Monoclinic MoPtS3Se from first principles

MoPtS3Se was built from MoReS3Se (Pm; itself made from MoS2 by substitution) by replacing Re by Pt.

Method
We optimised the atoms and lattice with plane-wave r2SCAN+D3(BJ) in our DFT code, keeping the symmetry. We then ran LDA (GPAW) on the result. For comparison we relaxed it with rVV10 (our DFT code).

Computing times, on virtual CPUs of a shared Intel Xeon (Granite Rapids) server
Method | k-points | One run
r2SCAN+D3(BJ) (our DFT code) | 7×11×6 | 2.9 min on 2 CPUs
r2SCAN+D3(BJ) (VASP) | 7×11×6 | not given
rVV10 (our DFT code) | 7×11×6 | 2.5 min on 1 CPU
LDA (GPAW) | 7×11×6 | not given
r2SCAN+rVV10 (our DFT code) | 7×11×6 | 3.4 min on 1 CPU
One run is the wall time to compute the 6-atom cell from scratch, at fixed geometry with those k-points, plus any analysis of its bands, orbitals and charges, which differs between methods.

A machine-learned potential finds that this structure, once disturbed, distorts and gains at least 92 meV per atom. The formation energy's elemental references include the S8 molecule. The density of states is a broadened average over interpolated bands, and can be 20% or more from the value at the Fermi level itself.

Structure
data_MoPtS3Se
_symmetry_space_group_name_H-M 'Pm'
_symmetry_Int_Tables_number 6
_cell_length_a 5.842
_cell_length_b 3.295
_cell_length_c 6.116
_cell_angle_alpha 90
_cell_angle_beta 104.29
_cell_angle_gamma 90
loop_
_atom_site_label
_atom_site_fract_x
_atom_site_fract_y
_atom_site_fract_z
S1 0.6139 0 0.7717
S2 0.772 0 0.2549
S3 0.2546 0.5 0.2656
Se1 0.0466 0.5 0.7117
Mo1 0.029 0 0.0239
Pt1 0.452 0.5 0.9762

Properties
Method | Formation energy (eV/atom) | Volume per atom (Å³) | Density of states at E_F (states/eV per atom)
r2SCAN+D3(BJ) | −0.295 | 19.01 | 0.49
rVV10 | −0.268 | 19.98 | 0.59
LDA | n/a | n/a | 0.56

It has no band gap in r2SCAN+D3(BJ), and the states at the Fermi level are mainly S p and Mo d.